Relaxed structures: SnPbS2

Films of SnPbS2 with (110) faces were cut to different thicknesses. Each has the bulk's composition, and bare surfaces. Indices refer to the conventional cell of the ordered crystal (P4/mmm). On the cubic axes of the simpler crystal in which Sn and Pb aren't told apart, (110) is of the type {100}. The in-plane lattice was held at the bulk's, and all atoms relaxed.

The (110) surface of SnPbS2 (P4/mmm), 5.9 Å film, relaxed in PBEsol (GPAW):
8
Lattice="5.815 0 0 0 5.8212 0 0 0 15.95" pbc="T T F"
Pb 2.907 0 6.499
Sn 0 2.911 6.607
S 0 0 6.806
S 2.907 2.911 6.803
S 2.907 0 9.147
S 0 2.911 9.144
Sn 0 0 9.343
Pb 2.907 2.911 9.451

The (110) surface of SnPbS2 (P4/mmm), 8.8 Å film, relaxed in PBEsol (GPAW):
12
Lattice="5.815 0 0 0 5.8212 0 0 0 18.9" pbc="T T F"
Pb 2.907 0 6.605
S 2.907 2.911 6.609
S 0 0 6.702
Sn 0 2.911 6.689
Sn 0 0 9.45
S 2.907 0 9.45
S 0 2.911 9.45
Pb 2.907 2.911 9.45
S 0 0 12.198
Sn 0 2.911 12.211
Pb 2.907 0 12.295
S 2.907 2.911 12.291

The (110) surface of SnPbS2 (P4/mmm), 11.8 Å film, relaxed in PBEsol (GPAW):
16
Lattice="5.815 0 0 0 5.8212 0 0 0 21.85" pbc="T T F"
Pb 2.907 0 6.461
Sn 0 2.911 6.546
S 0 0 6.722
S 2.907 2.911 6.677
S 2.907 0 9.147
S 0 2.911 9.105
Sn 0 0 9.286
Pb 2.907 2.911 9.38
Pb 2.907 0 12.47
Sn 0 2.911 12.564
S 0 0 12.744
S 2.907 2.911 12.703
S 0 2.911 15.128
S 2.907 0 15.173
Sn 0 0 15.304
Pb 2.907 2.911 15.389
